Relaxed structures: Ti2FePdSb2

Hydrostatic pressure was applied to Ti2FePdSb2. The atoms and the lattice relaxed at each pressure.

Ti2FePdSb2 (I-42d), at 2.5 GPa, relaxed in HSE06 (VASP):
{"group": "I-42d", "cell": {"a": 5.974, "c": 11.79}, "sites": [["Fe", "4a", 0, 0, 0], ["Pd", "4b", 0, 0, 0.5], ["Sb", "8d", 0.2369, 0.25, 0.125], ["Ti", "8d", 0.2313, 0.75, 0.125]]}

Ti2FePdSb2 (I-42d), at 2.5 GPa, relaxed in PBEsol (GPAW):
{"group": "I-42d", "cell": {"a": 5.973, "c": 11.799}, "sites": [["Fe", "4a", 0, 0, 0], ["Pd", "4b", 0, 0, 0.5], ["Sb", "8d", 0.236, 0.25, 0.125], ["Ti", "8d", 0.2345, 0.75, 0.125]]}

Ti2FePdSb2 (I-42d), at 2.5 GPa, relaxed in r2SCAN (VASP):
{"group": "I-42d", "cell": {"a": 6.015, "c": 11.879}, "sites": [["Fe", "4a", 0, 0, 0], ["Pd", "4b", 0, 0, 0.5], ["Sb", "8d", 0.236, 0.25, 0.125], ["Ti", "8d", 0.2335, 0.75, 0.125]]}

Ti2FePdSb2 (I-42d), at 5 GPa, relaxed in HSE06 (VASP):
{"group": "I-42d", "cell": {"a": 5.945, "c": 11.734}, "sites": [["Fe", "4a", 0, 0, 0], ["Pd", "4b", 0, 0, 0.5], ["Sb", "8d", 0.2369, 0.25, 0.125], ["Ti", "8d", 0.2316, 0.75, 0.125]]}

Ti2FePdSb2 (I-42d), at 5 GPa, relaxed in PBEsol (GPAW):
{"group": "I-42d", "cell": {"a": 5.943, "c": 11.74}, "sites": [["Fe", "4a", 0, 0, 0], ["Pd", "4b", 0, 0, 0.5], ["Sb", "8d", 0.236, 0.25, 0.125], ["Ti", "8d", 0.2347, 0.75, 0.125]]}

Ti2FePdSb2 (I-42d), at 5 GPa, relaxed in r2SCAN (VASP):
{"group": "I-42d", "cell": {"a": 5.983, "c": 11.819}, "sites": [["Fe", "4a", 0, 0, 0], ["Pd", "4b", 0, 0, 0.5], ["Sb", "8d", 0.236, 0.25, 0.125], ["Ti", "8d", 0.2338, 0.75, 0.125]]}

Ti2FePdSb2 (I-42d), at 10 GPa, relaxed in HSE06 (VASP):
{"group": "I-42d", "cell": {"a": 5.892, "c": 11.63}, "sites": [["Fe", "4a", 0, 0, 0], ["Pd", "4b", 0, 0, 0.5], ["Sb", "8d", 0.2368, 0.25, 0.125], ["Ti", "8d", 0.2322, 0.75, 0.125]]}

Ti2FePdSb2 (I-42d), at 10 GPa, relaxed in PBEsol (GPAW):
{"group": "I-42d", "cell": {"a": 5.888, "c": 11.634}, "sites": [["Fe", "4a", 0, 0, 0], ["Pd", "4b", 0, 0, 0.5], ["Sb", "8d", 0.236, 0.25, 0.125], ["Ti", "8d", 0.2351, 0.75, 0.125]]}

Ti2FePdSb2 (I-42d), at 10 GPa, relaxed in r2SCAN (VASP):
{"group": "I-42d", "cell": {"a": 5.927, "c": 11.708}, "sites": [["Fe", "4a", 0, 0, 0], ["Pd", "4b", 0, 0, 0.5], ["Sb", "8d", 0.2359, 0.25, 0.125], ["Ti", "8d", 0.2342, 0.75, 0.125]]}
